Relaxed structures: MgPb4Se5

Films of MgPb4Se5 with (100) faces were cut to different thicknesses. Each has the bulk's composition, and bare surfaces. Indices refer to the conventional cell of the ordered crystal (C2/m). On the cubic axes of the simpler crystal in which Mg and Pb aren't told apart, (100) is of the type {211}. The in-plane lattice was held at the bulk's, and all atoms relaxed.

The (100) surface of MgPb4Se5 (C2/m), 6.1 Å film, relaxed in HSE06:
10
Lattice="10.5175 0 0 0 4.2649 0 0 0 17.8547" pbc="T T F"
Se 9.952 2.132 6.689
Pb 5.336 2.132 6.926
Pb 1.233 0 7.219
Se 6.886 0 8.006
Se 3.518 2.132 8.927
Mg 8.776 2.132 8.927
Se 0.149 0 9.848
Pb 5.802 0 10.636
Pb 1.699 2.132 10.928
Se 7.601 2.132 11.166

The (100) surface of MgPb4Se5 (C2/m), 6.1 Å film, relaxed in PBEsol:
10
Lattice="10.398 0 0 0 4.224 0 0 0 17.8547" pbc="T T F"
Se 9.884 2.112 6.71
Pb 5.269 2.112 6.899
Pb 1.292 0 7.297
Se 6.838 0 7.967
Se 3.478 2.112 8.927
Mg 8.677 2.112 8.927
Se 0.117 0 9.887
Pb 5.663 0 10.558
Pb 1.686 2.112 10.955
Se 7.47 2.112 11.145

The (100) surface of MgPb4Se5 (C2/m), 6.1 Å film, relaxed in r2SCAN:
10
Lattice="10.5331 0 0 0 4.2665 0 0 0 17.8547" pbc="T T F"
Se 9.956 2.133 6.675
Pb 5.344 2.133 6.929
Pb 1.233 0 7.193
Se 6.902 0 8.026
Se 3.523 2.133 8.927
Mg 8.789 2.133 8.927
Se 0.144 0 9.829
Pb 5.813 0 10.661
Pb 1.701 2.133 10.926
Se 7.623 2.133 11.18

The (100) surface of MgPb4Se5 (C2/m), 18.3 Å film, relaxed in HSE06:
30
Lattice="10.5175 0 0 0 4.2649 0 0 0 30.0704" pbc="T T F"
Pb 5.429 2.132 6.728
Se 9.794 2.132 6.682
Pb 1.009 0 7.284
Se 6.958 0 7.762
Se 3.507 2.132 8.776
Mg 8.872 2.132 9.083
Se 10.393 0 9.948
Pb 5.15 0 10.05
Se 7.209 2.132 11.176
Pb 1.734 2.132 11.359
Pb 8.769 0 12.535
Se 3.308 0 12.755
Pb 5.184 2.132 13.842
Se 0.211 2.132 13.953
Mg 1.776 0 15.035
Se 7.035 0 15.035
Se 3.342 2.132 16.117
Pb 8.886 2.132 16.229
Se 0.245 0 17.316
Pb 5.301 0 17.535
Pb 1.819 2.132 18.711
Se 6.862 2.132 18.895
Pb 8.92 0 20.021
Se 3.677 0 20.122
Mg 5.199 2.132 20.987
Se 0.046 2.132 21.294
Se 7.113 0 22.308
Pb 2.544 0 22.787
Pb 8.641 2.132 23.343
Se 4.277 2.132 23.389

The (100) surface of MgPb4Se5 (C2/m), 18.3 Å film, relaxed in PBEsol:
30
Lattice="10.398 0 0 0 4.224 0 0 0 30.0704" pbc="T T F"
Pb 5.42 2.112 6.827
Se 9.704 2.112 6.756
Pb 1.053 0 7.392
Se 6.975 0 7.857
Se 3.437 2.112 8.81
Mg 8.721 2.112 9.133
Se 10.27 0 10.022
Pb 5.084 0 10.12
Se 7.078 2.112 11.258
Pb 1.707 2.112 11.361
Pb 8.701 0 12.602
Se 3.298 0 12.753
Pb 5.158 2.112 13.807
Se 0.211 2.112 13.953
Mg 1.756 0 15.035
Se 6.955 0 15.035
Se 3.302 2.112 16.118
Pb 8.752 2.112 16.263
Se 0.214 0 17.317
Pb 5.21 0 17.469
Pb 1.805 2.112 18.709
Se 6.833 2.112 18.813
Se 3.64 0 20.048
Pb 8.827 0 19.951
Mg 5.19 2.112 20.938
Se 0.076 2.112 21.261
Se 6.935 0 22.213
Pb 2.46 0 22.678
Pb 8.49 2.112 23.243
Se 4.207 2.112 23.314

The (100) surface of MgPb4Se5 (C2/m), 18.3 Å film, relaxed in r2SCAN:
30
Lattice="10.5331 0 0 0 4.2665 0 0 0 30.0704" pbc="T T F"
Pb 5.422 2.133 6.727
Se 9.816 2.133 6.661
Pb 1.025 0 7.265
Se 6.961 0 7.765
Se 3.505 2.133 8.788
Mg 8.88 2.133 9.061
Se 10.403 0 9.929
Pb 5.155 0 10.07
Se 7.225 2.133 11.171
Pb 1.727 2.133 11.347
Pb 8.79 0 12.54
Se 3.306 0 12.752
Pb 5.196 2.133 13.828
Se 0.208 2.133 13.959
Mg 1.779 0 15.035
Se 7.046 0 15.035
Se 3.351 2.133 16.112
Pb 8.895 2.133 16.242
Se 0.252 0 17.318
Pb 5.301 0 17.531
Pb 1.831 2.133 18.724
Se 6.866 2.133 18.9
Pb 8.936 0 20.001
Se 3.688 0 20.141
Mg 5.211 2.133 21.009
Se 0.054 2.133 21.282
Se 7.13 0 22.306
Pb 2.533 0 22.805
Pb 8.669 2.133 23.344
Se 4.275 2.133 23.409
